Relaxed structures from a DFT study of Mg on Ga's site in Ga2O3 (R-3c)

They can include metastable forms, forms that only their symmetry keeps from distorting, and reference structures, such as a clean host or a free molecule. Many lattices were held, and may come from another functional.

A supercell with the defect (31 Ga, 1 Mg and 48 O atoms, charge -1), relaxed in r2SCAN:
80
Lattice="-4.9964 -8.6539 0 -9.9927 0 0 -4.9964 -2.8846 -8.9768" pbc="T T T"
Ga -14.99 -8.653 -8.68
Ga -9.982 -8.659 -8.672
Ga -12.502 -4.334 -8.671
Ga -7.496 -4.313 -8.671
O -14.028 -10.087 -7.851
O -8.962 -10.056 -7.887
O -16.711 -8.769 -7.851
O -11.726 -8.774 -7.855
O -14.23 -7.102 -7.85
O -9.231 -7.073 -7.852
O -11.506 -5.777 -7.854
O -6.522 -5.768 -7.856
O -14.221 -4.518 -7.886
O -9.243 -4.454 -7.852
O -11.731 -2.762 -7.855
O -6.798 -2.73 -7.886
Ga -12.498 -7.218 -7.026
Ga -7.486 -7.214 -7.026
Ga -9.996 -2.876 -7.026
Mg -4.997 -2.885 -7.039
Ga -17.52 -10.11 -6.447
Ga -12.464 -10.118 -6.447
Ga -9.993 -5.77 -6.439
Ga -14.985 -5.735 -6.447
O -15.759 -10.228 -5.611
O -10.759 -10.204 -5.585
O -13.245 -8.537 -5.611
O -8.253 -8.521 -5.607
O -15.966 -7.202 -5.61
O -10.976 -7.208 -5.605
O -13.245 -5.905 -5.607
O -8.256 -5.903 -5.607
O -10.749 -4.202 -5.607
O -5.773 -4.219 -5.585
O -13.449 -2.89 -5.584
O -8.483 -2.887 -5.606
Ga -14.99 -8.655 -4.798
Ga -10 -8.659 -4.782
Ga -12.492 -4.321 -4.782
Ga -7.489 -4.331 -4.782
Ga -12.493 -7.21 -4.195
Ga -7.496 -7.214 -4.195
Ga -9.991 -2.884 -4.195
Ga -4.997 -2.885 -4.249
O -6.512 -8.655 -3.371
O -11.517 -8.645 -3.35
O -14.232 -7.34 -3.37
O -9.239 -7.337 -3.37
O -11.73 -5.635 -3.37
O -9.011 -4.333 -3.371
O -4.014 -4.32 -3.366
O -6.731 -3.017 -3.365
O -9.236 -1.31 -3.37
O -4.246 -1.314 -3.365
O -6.742 -5.649 -3.349
O -11.721 -3.01 -3.349
Ga -9.994 -5.769 -2.534
Ga -4.989 -5.764 -2.539
Ga -7.494 -1.452 -2.539
Ga -2.508 -1.438 -2.539
Ga -10.006 -8.655 -1.952
Ga -12.486 -4.316 -1.952
Ga -7.488 -4.338 -1.952
Ga -14.99 -8.654 -1.949
O -13.249 -8.791 -1.128
O -8.267 -8.785 -1.145
O -10.764 -7.081 -1.123
O -5.751 -7.081 -1.128
O -13.466 -5.757 -1.144
O -8.475 -5.781 -1.122
O -10.742 -4.45 -1.123
O -5.75 -4.46 -1.117
O -8.247 -2.771 -1.145
O -3.259 -2.753 -1.117
O -10.981 -1.44 -1.127
O -5.983 -1.446 -1.116
Ga -12.508 -7.205 -0.284
Ga -7.494 -7.23 -0.284
Ga -9.979 -2.874 -0.283
Ga -4.997 -2.885 -0.294

A supercell with the defect (63 Ga, 1 Mg and 96 O atoms, charge -1), relaxed in r2SCAN:
160
Lattice="9.9927 -5.7693 -4.4884 0 11.5386 -4.4884 9.9927 5.7693 4.4884" pbc="T T T"
Mg 9.993 5.769 -7.038
Ga 9.996 2.92 -6.445
Ga 7.523 7.191 -6.446
Ga 12.459 7.197 -6.445
O 9.237 -1.568 -5.611
O 9.012 1.449 -5.612
O 11.739 2.752 -5.609
O 9.218 4.437 -5.58
O 6.506 5.765 -5.609
O 11.534 5.765 -5.58
O 9.225 7.106 -5.58
O 14.224 7.08 -5.612
O 6.741 8.778 -5.613
O 11.732 8.79 -5.609
O 16.725 8.784 -5.611
O 4.016 10.092 -5.611
Ga 9.993 0.005 -4.789
Ga 7.5 4.321 -4.784
Ga 12.493 4.335 -4.784
Ga 5.001 8.651 -4.789
Ga 9.985 8.652 -4.784
Ga 14.984 8.652 -4.789
Ga 10.003 -2.89 -4.181
Ga 7.496 1.441 -4.193
Ga 12.491 1.447 -4.198
Ga 5 5.768 -4.198
Ga 9.993 5.769 -4.247
Ga 14.989 5.771 -4.193
Ga 2.488 10.09 -4.181
Ga 7.493 10.096 -4.193
Ga 12.487 10.094 -4.198
Ga 17.486 10.108 -4.181
O 11.027 -4.285 -3.397
O 8.257 -3.004 -3.367
O 5.754 -1.308 -3.366
O 10.753 -1.3 -3.368
O 8.476 0 -3.365
O 13.473 0.001 -3.369
O 5.753 1.312 -3.364
O 10.75 1.318 -3.367
O 13.252 3.015 -3.367
O 5.978 4.324 -3.367
O 10.977 4.332 -3.359
O 15.973 4.327 -3.364
O 3.258 5.639 -3.369
O 8.256 5.636 -3.359
O 18.241 5.637 -3.366
O 5.759 7.339 -3.367
O 10.746 7.341 -3.359
O 15.747 7.34 -3.365
O 3.49 8.646 -3.368
O 13.469 8.651 -3.367
O 18.458 8.653 -3.367
O 0.768 9.9 -3.397
O 5.755 9.968 -3.365
O 10.749 9.969 -3.367
O 15.736 9.962 -3.368
O 3.263 11.659 -3.367
O 8.252 11.67 -3.364
O 13.248 11.667 -3.369
O 18.183 11.693 -3.397
O 5.983 12.979 -3.366
O 8.243 3.003 -3.348
O 13.263 5.637 -3.348
O 8.472 8.667 -3.348
Ga 7.494 -1.448 -2.536
Ga 12.492 -1.449 -2.542
Ga 4.995 2.884 -2.538
Ga 9.993 2.893 -2.545
Ga 14.991 2.884 -2.538
Ga 2.491 7.214 -2.543
Ga 7.502 7.207 -2.545
Ga 12.484 7.207 -2.545
Ga 17.492 7.214 -2.536
Ga 4.992 11.541 -2.536
Ga 9.992 11.54 -2.538
Ga 14.994 11.544 -2.543
Ga 9.994 0.003 -1.953
Ga 14.983 0.001 -1.956
Ga 2.502 4.332 -1.956
Ga 7.497 4.328 -1.953
Ga 12.489 4.328 -1.953
Ga 4.998 8.652 -1.953
Ga 9.993 8.652 -1.953
Ga 14.986 8.653 -1.953
Ga 12.493 12.976 -1.957
Ga 4.99 0 -1.945
Ga 17.49 4.322 -1.945
Ga 7.498 12.986 -1.945
O 9.009 -1.432 -1.117
O 14.005 -1.439 -1.121
O 6.733 -0.128 -1.121
O 11.733 -0.126 -1.125
O 16.715 -0.13 -1.145
O 4.231 1.573 -1.121
O 9.235 1.573 -1.12
O 14.226 1.573 -1.131
O 1.522 2.897 -1.145
O 6.511 2.884 -1.12
O 11.508 2.885 -1.123
O 16.507 2.878 -1.121
O 4.242 4.201 -1.131
O 9.234 4.197 -1.117
O 14.232 4.197 -1.12
O 1.744 5.899 -1.121
O 6.737 5.899 -1.123
O 11.734 5.899 -1.117
O 16.729 5.896 -1.121
O 4.016 7.209 -1.125
O 9.01 7.213 -1.117
O 14.006 7.211 -1.12
O 6.737 8.524 -1.12
O 11.732 8.523 -1.123
O 16.721 8.518 -1.117
O 4.248 10.222 -1.117
O 9.235 10.227 -1.12
O 14.228 10.225 -1.125
O 6.515 11.541 -1.12
O 11.51 11.534 -1.131
O 14.229 12.848 -1.121
O 9.239 12.857 -1.121
O 11.74 14.541 -1.145
Ga 7.495 1.442 -0.293
Ga 12.49 1.444 -0.299
Ga 17.487 1.425 -0.282
Ga 2.483 1.452 -0.281
Ga 4.998 5.769 -0.299
Ga 9.993 5.769 -0.292
Ga 14.989 5.77 -0.293
Ga 7.493 10.096 -0.293
Ga 12.49 10.095 -0.299
Ga 10.008 14.432 -0.281
Ga 5.001 2.884 0.294
Ga 9.991 2.885 0.294
Ga 14.987 2.889 0.294
Ga 7.496 7.213 0.294
Ga 12.491 7.21 0.294
Ga 9.99 11.534 0.294
O 10.972 1.439 1.114
O 15.946 1.459 1.125
O 3.283 2.769 1.125
O 8.25 2.757 1.122
O 13.245 2.756 1.113
O 5.757 4.459 1.113
O 10.749 4.456 1.12
O 8.478 5.771 1.12
O 13.473 5.767 1.122
O 5.753 7.086 1.114
O 10.752 7.081 1.12
O 8.255 8.784 1.122
O 13.253 8.783 1.114
O 10.976 10.093 1.113
O 10.749 13.08 1.125
Ga 7.493 4.332 1.955
Ga 12.487 4.323 1.955
Ga 9.998 8.653 1.955
Ga 9.993 5.769 2.548
O 9.004 4.326 3.36
O 11.736 5.635 3.36
O 9.236 7.347 3.36

A supercell with the defect (31 Ga, 1 Mg and 48 O atoms, charge -1), relaxed in HSE06:
80
Lattice="-4.9859 -8.6358 0 -9.9717 0 0 -4.9859 -2.8786 -8.9693" pbc="T T T"
Ga -14.958 -8.635 -8.669
Ga -9.961 -8.64 -8.661
Ga -12.474 -4.324 -8.661
Ga -7.48 -4.305 -8.661
O -8.94 -10.029 -7.883
O -14.187 -4.513 -7.883
O -6.789 -2.725 -7.883
O -14.002 -10.066 -7.846
O -11.699 -8.753 -7.848
O -16.674 -8.746 -7.845
O -14.198 -7.091 -7.845
O -9.21 -7.059 -7.847
O -11.483 -5.766 -7.848
O -6.511 -5.754 -7.849
O -9.223 -4.442 -7.847
O -11.705 -2.759 -7.848
Ga -12.471 -7.203 -7.025
Ga -7.47 -7.198 -7.025
Ga -9.975 -2.869 -7.025
Mg -4.986 -2.879 -7.038
Ga -17.483 -10.088 -6.439
Ga -12.438 -10.097 -6.439
Ga -9.972 -5.757 -6.43
Ga -14.953 -5.723 -6.44
O -15.726 -10.204 -5.607
O -10.739 -10.179 -5.579
O -13.218 -8.521 -5.607
O -8.236 -8.505 -5.603
O -15.93 -7.187 -5.606
O -10.95 -7.193 -5.601
O -13.218 -5.89 -5.603
O -8.239 -5.888 -5.603
O -10.727 -4.195 -5.603
O -5.761 -4.213 -5.579
O -13.417 -2.883 -5.578
O -8.463 -2.88 -5.602
Ga -14.958 -8.636 -4.8
Ga -9.978 -8.64 -4.783
Ga -12.465 -4.312 -4.783
Ga -7.473 -4.322 -4.783
Ga -12.466 -7.195 -4.188
Ga -7.479 -7.198 -4.188
Ga -9.97 -2.877 -4.188
Ga -4.986 -2.878 -4.244
O -6.5 -8.636 -3.37
O -14.2 -7.322 -3.369
O -9.219 -7.318 -3.368
O -11.703 -5.625 -3.368
O -8.994 -4.324 -3.369
O -4.007 -4.311 -3.365
O -6.715 -3.008 -3.364
O -9.216 -1.309 -3.368
O -4.236 -1.312 -3.364
O -11.495 -8.627 -3.348
O -6.726 -5.639 -3.347
O -11.695 -3.001 -3.347
Ga -9.972 -5.757 -2.537
Ga -4.977 -5.751 -2.542
Ga -7.479 -1.45 -2.542
Ga -2.503 -1.434 -2.542
Ga -14.958 -8.636 -1.944
Ga -9.986 -8.637 -1.947
Ga -12.458 -4.306 -1.947
Ga -7.472 -4.33 -1.947
O -13.222 -8.771 -1.127
O -8.252 -8.765 -1.146
O -10.743 -7.068 -1.123
O -5.739 -7.069 -1.128
O -8.454 -5.77 -1.122
O -13.435 -5.743 -1.146
O -10.72 -4.438 -1.123
O -5.738 -4.449 -1.117
O -8.229 -2.768 -1.147
O -3.253 -2.749 -1.117
O -10.955 -1.436 -1.126
O -5.968 -1.443 -1.116
Ga -12.483 -7.188 -0.288
Ga -7.477 -7.217 -0.289
Ga -9.955 -2.867 -0.288
Ga -4.986 -2.879 -0.298

A supercell with the defect (31 Ga, 1 Mg and 48 O atoms, charge -1), relaxed in PBEsol:
80
Lattice="-5.0039 -8.667 0 -10.0078 0 0 -5.0039 -2.889 -8.9679" pbc="T T T"
Ga -15.012 -8.666 -8.664
Ga -9.996 -8.671 -8.656
Ga -12.52 -4.34 -8.656
Ga -7.507 -4.32 -8.656
O -8.971 -10.07 -7.883
O -14.242 -4.529 -7.881
O -6.811 -2.731 -7.881
O -14.047 -10.102 -7.844
O -16.736 -8.782 -7.843
O -11.744 -8.788 -7.847
O -14.253 -7.112 -7.842
O -9.246 -7.081 -7.845
O -11.52 -5.787 -7.847
O -6.53 -5.775 -7.849
O -9.257 -4.461 -7.845
O -11.75 -2.764 -7.847
Ga -12.516 -7.229 -7.028
Ga -7.497 -7.224 -7.028
Ga -10.011 -2.88 -7.028
Mg -5.004 -2.889 -7.04
Ga -17.545 -10.124 -6.434
Ga -12.484 -10.132 -6.434
Ga -10.008 -5.778 -6.425
Ga -15.007 -5.745 -6.434
O -15.781 -10.246 -5.606
O -10.773 -10.22 -5.582
O -13.263 -8.548 -5.606
O -8.265 -8.533 -5.602
O -15.992 -7.212 -5.604
O -10.994 -7.218 -5.6
O -13.263 -5.915 -5.603
O -8.266 -5.914 -5.602
O -10.764 -4.206 -5.602
O -5.781 -4.223 -5.582
O -13.471 -2.895 -5.581
O -8.497 -2.891 -5.6
Ga -15.012 -8.668 -4.803
Ga -10.016 -8.672 -4.786
Ga -12.51 -4.326 -4.786
Ga -7.499 -4.339 -4.786
Ga -12.512 -7.22 -4.183
Ga -7.507 -7.225 -4.183
Ga -10.005 -2.888 -4.183
Ga -5.004 -2.889 -4.238
O -6.519 -8.668 -3.37
O -14.253 -7.352 -3.368
O -9.254 -7.348 -3.367
O -11.748 -5.641 -3.367
O -9.022 -4.34 -3.369
O -4.017 -4.326 -3.365
O -6.741 -3.022 -3.364
O -9.251 -1.309 -3.368
O -4.254 -1.313 -3.364
O -11.532 -8.658 -3.348
O -6.753 -5.656 -3.346
O -11.738 -3.016 -3.346
Ga -10.008 -5.778 -2.54
Ga -4.995 -5.772 -2.546
Ga -7.505 -1.455 -2.546
Ga -2.512 -1.44 -2.546
Ga -15.012 -8.667 -1.939
Ga -10.021 -8.667 -1.943
Ga -12.503 -4.322 -1.943
Ga -7.499 -4.346 -1.943
O -13.267 -8.807 -1.128
O -8.279 -8.801 -1.146
O -10.78 -7.09 -1.122
O -5.759 -7.091 -1.128
O -13.488 -5.764 -1.144
O -8.489 -5.79 -1.121
O -10.756 -4.459 -1.123
O -5.756 -4.469 -1.118
O -8.257 -2.774 -1.147
O -3.262 -2.755 -1.117
O -10.999 -1.441 -1.126
O -5.994 -1.448 -1.115
Ga -12.528 -7.214 -0.292
Ga -7.505 -7.243 -0.292
Ga -9.991 -2.878 -0.292
Ga -5.004 -2.89 -0.303
